Tetragonal Sr5La from first principles

This crystal was modelled from Sr5Ca (P4/mmm) by replacing Ca by La.

Structure relaxed by PBEsol in the program VASP. Also run on that structure: the hybrid HSE06 (VASP). Relaxed separately: r2SCAN-L (VASP) and PBEsol+D3(BJ) (GPAW).

Computing times, on virtual CPUs of a shared Intel Xeon server
Method | k-points | One run
PBEsol (VASP) | 8×8×3 | not given
PBEsol+D3(BJ) (GPAW) | 8×8×3 | 6.4 min on 2 CPUs
r2SCAN-L (VASP) | 8×8×3 | not given
HSE06 (VASP) | 8×8×4 | not given
One run is the wall time to compute the 6-atom cell from scratch, at fixed geometry with those k-points, plus any analysis of its bands, orbitals and charges, which differs between methods. HSE06 (VASP) takes its exact exchange from every second k-point along each axis.

The cell's proportions changed by 47% as it relaxed. HSE06 tends to make a metal's bands too wide and its moments too large, so a GGA is often nearer to measurement. r2SCAN-L is an orbital-free form of r2SCAN, which takes the density's Laplacian in place of the kinetic energy density. The density of states is a broadened average over interpolated bands, and can be 20% or more from the value at the Fermi level itself.

The crystal is tetragonal (P4/mmm). Its primitive cell in POSCAR format:
Sr5La
1.0
4.055 0 0
0 4.055 0
0 0 17.5519
La Sr
1 5
Direct
0.5 0.5 0.5
0 0 0
0 0 0.3488
0 0 0.6512
0.5 0.5 0.1743
0.5 0.5 0.8257

Formation energy (eV/atom): PBEsol gives 0.074, r2SCAN-L gives 0.068
Volume per atom (Å³): PBEsol gives 48.10, r2SCAN-L gives 51.27, PBEsol+D3(BJ) gives 45.30
Bulk modulus (GPa): PBEsol gives 15
Density of states at E_F (states/eV per atom): PBEsol gives 1.39, HSE06 gives 1.04, r2SCAN-L gives 1.59, PBEsol+D3(BJ) gives 1.29
Shear modulus (GPa): PBEsol gives 8
Debye temperature from elasticity (K): PBEsol gives 139

It has no band gap in PBEsol, and the states at the Fermi level are mainly Sr d and La d. It has none in HSE06 either. r2SCAN in the program VASP has no result, as it relaxes the crystal to another structure. r2SCAN in the program GPAW has no result, as it relaxes the crystal to another structure.

At 0 K, PBEsol in the program GPAW finds no imaginary vibration at the zone centre, though local-orbital WC in the program SIESTA finds almost no stiffness against one strain. In PBEsol it is unstable against its elements.